Relaxed structures: Ti2Si3C5

In Ti2Si3C5, every Si atom was replaced by Ge or Sn. Each began in the structure of Ti2Si3C5, and the atoms and the lattice relaxed within its symmetry.

Ti2Si3C5 (P3m1), relaxed in r2SCAN (our DFT code):
{"group": "P3m1", "cell": {"a": 3.176, "c": 13.062}, "sites": [["C", "1a", 0, 0, 0.5464], ["C", "1a", 0, 0, 0.9487], ["C", "1b", "1/3", "2/3", 0.1648], ["C", "1b", "1/3", "2/3", 0.7354], ["C", "1c", "2/3", "1/3", 0.355], ["Si", "1a", 0, 0, 0.4006], ["Si", "1b", "1/3", "2/3", 0.5929], ["Si", "1c", "2/3", "1/3", 0.2084], ["Ti", "1a", 0, 0, 0.7927], ["Ti", "1b", "1/3", "2/3", 0.005]]}

Ti2Si3C5 (P3m1), relaxed in r2SCAN-L (VASP):
{"group": "P3m1", "cell": {"a": 3.175, "c": 13.081}, "sites": [["C", "1a", 0, 0, 0.5459], ["C", "1a", 0, 0, 0.9489], ["C", "1b", "1/3", "2/3", 0.1651], ["C", "1b", "1/3", "2/3", 0.7348], ["C", "1c", "2/3", "1/3", 0.3549], ["Si", "1a", 0, 0, 0.4004], ["Si", "1b", "1/3", "2/3", 0.5926], ["Si", "1c", "2/3", "1/3", 0.2085], ["Ti", "1a", 0, 0, 0.793], ["Ti", "1b", "1/3", "2/3", 0.0056]]}

Ti2Ge3C5 (P3m1), relaxed in PBEsol (our DFT code):
{"group": "P3m1", "cell": {"a": 3.278, "c": 13.205}, "sites": [["C", "1a", 0, 0, 0.5508], ["C", "1a", 0, 0, 0.95], ["C", "1b", "1/3", "2/3", 0.1535], ["C", "1b", "1/3", "2/3", 0.7488], ["C", "1c", "2/3", "1/3", 0.3522], ["Ge", "1a", 0, 0, 0.3997], ["Ge", "1b", "1/3", "2/3", 0.5998], ["Ge", "1c", "2/3", "1/3", 0.2002], ["Ti", "1a", 0, 0, 0.7976], ["Ti", "1b", "1/3", "2/3", 0.9972]]}

Ti2Ge3C5 (P3m1), relaxed in r2SCAN-L (VASP):
{"group": "P3m1", "cell": {"a": 3.296, "c": 13.308}, "sites": [["C", "1a", 0, 0, 0.5503], ["C", "1a", 0, 0, 0.9502], ["C", "1b", "1/3", "2/3", 0.1538], ["C", "1b", "1/3", "2/3", 0.7482], ["C", "1c", "2/3", "1/3", 0.3521], ["Ge", "1a", 0, 0, 0.3997], ["Ge", "1b", "1/3", "2/3", 0.5994], ["Ge", "1c", "2/3", "1/3", 0.2005], ["Ti", "1a", 0, 0, 0.7977], ["Ti", "1b", "1/3", "2/3", 0.9981]]}

Ti2Sn3C5 (P3m1), relaxed in PBEsol (our DFT code):
{"group": "P3m1", "cell": {"a": 3.545, "c": 13.287}, "sites": [["C", "1a", 0, 0, 0.5658], ["C", "1a", 0, 0, 0.9501], ["C", "1b", "1/3", "2/3", 0.1279], ["C", "1b", "1/3", "2/3", 0.7852], ["C", "1c", "2/3", "1/3", 0.3471], ["Sn", "1a", 0, 0, 0.3988], ["Sn", "1b", "1/3", "2/3", 0.6189], ["Sn", "1c", "2/3", "1/3", 0.1793], ["Ti", "1a", 0, 0, 0.8039], ["Ti", "1b", "1/3", "2/3", 0.9729]]}

Ti2Sn3C5 (P3m1), relaxed in r2SCAN-L (VASP):
{"group": "P3m1", "cell": {"a": 3.553, "c": 13.513}, "sites": [["C", "1a", 0, 0, 0.563], ["C", "1a", 0, 0, 0.9505], ["C", "1b", "1/3", "2/3", 0.1295], ["C", "1b", "1/3", "2/3", 0.7808], ["C", "1c", "2/3", "1/3", 0.3466], ["Sn", "1a", 0, 0, 0.3989], ["Sn", "1b", "1/3", "2/3", 0.6168], ["Sn", "1c", "2/3", "1/3", 0.1817], ["Ti", "1a", 0, 0, 0.8052], ["Ti", "1b", "1/3", "2/3", 0.977]]}

Ti2Ge3C5 (P3m1), held on the lattice of Ti2Si3C5, relaxed in r2SCAN (our DFT code):
{"group": "P3m1", "cell": {"a": 3.176, "c": 13.062}, "sites": [["C", "1a", 0, 0, 0.549], ["C", "1a", 0, 0, 0.9497], ["C", "1b", "1/3", "2/3", 0.1557], ["C", "1b", "1/3", "2/3", 0.7451], ["C", "1c", "2/3", "1/3", 0.3522], ["Ge", "1a", 0, 0, 0.3999], ["Ge", "1b", "1/3", "2/3", 0.598], ["Ge", "1c", "2/3", "1/3", 0.2023], ["Ti", "1a", 0, 0, 0.7976], ["Ti", "1b", "1/3", "2/3", 0.0006]]}

Ti2Ge3C5 (P3m1), held on the lattice of Ti2Si3C5, relaxed in PBEsol (our DFT code):
{"group": "P3m1", "cell": {"a": 3.168, "c": 13.016}, "sites": [["C", "1a", 0, 0, 0.5493], ["C", "1a", 0, 0, 0.9499], ["C", "1b", "1/3", "2/3", 0.1549], ["C", "1b", "1/3", "2/3", 0.7461], ["C", "1c", "2/3", "1/3", 0.3518], ["Ge", "1a", 0, 0, 0.3998], ["Ge", "1b", "1/3", "2/3", 0.5986], ["Ge", "1c", "2/3", "1/3", 0.2014], ["Ti", "1a", 0, 0, 0.7983], ["Ti", "1b", "1/3", "2/3", 0]]}

Ti2Ge3C5 (P3m1), held on the lattice of Ti2Si3C5, relaxed in r2SCAN-L (VASP):
{"group": "P3m1", "cell": {"a": 3.175, "c": 13.081}, "sites": [["C", "1a", 0, 0, 0.5488], ["C", "1a", 0, 0, 0.9498], ["C", "1b", "1/3", "2/3", 0.1553], ["C", "1b", "1/3", "2/3", 0.7452], ["C", "1c", "2/3", "1/3", 0.352], ["Ge", "1a", 0, 0, 0.3999], ["Ge", "1b", "1/3", "2/3", 0.598], ["Ge", "1c", "2/3", "1/3", 0.2022], ["Ti", "1a", 0, 0, 0.7981], ["Ti", "1b", "1/3", "2/3", 0.0007]]}
